Relaxed structures: BaFe2As2

Films of BaFe2As2 with (101) faces were cut to different thicknesses. Each has the bulk's composition, and bare surfaces. The in-plane lattice was held at the bulk's, and all atoms relaxed.

The (101) surface of BaFe2As2 (I4/mmm), 11.4 Å film, relaxed in PBE (VASP) (doubtful):
15
Lattice="6.8895 -0.0051 0 -1.137 3.7964 0 0 0 23.2032" pbc="T T F"
As 0.722 2.285 6.489
Fe 2.206 0.661 7.071
Ba 4.7 3.476 7.659
Fe 1.193 2.426 8.774
As 2.902 0.869 9.209
As -0.494 1.92 10.277
Fe 1.176 0.352 10.667
Ba 3.484 3.112 11.602
Fe 0.041 2.081 12.536
As 1.711 0.512 12.927
As 5.204 1.559 13.994
Fe 0.024 0.007 14.429
Ba 2.269 2.748 15.544
Fe 5.9 1.767 16.133
As 0.495 0.148 16.714
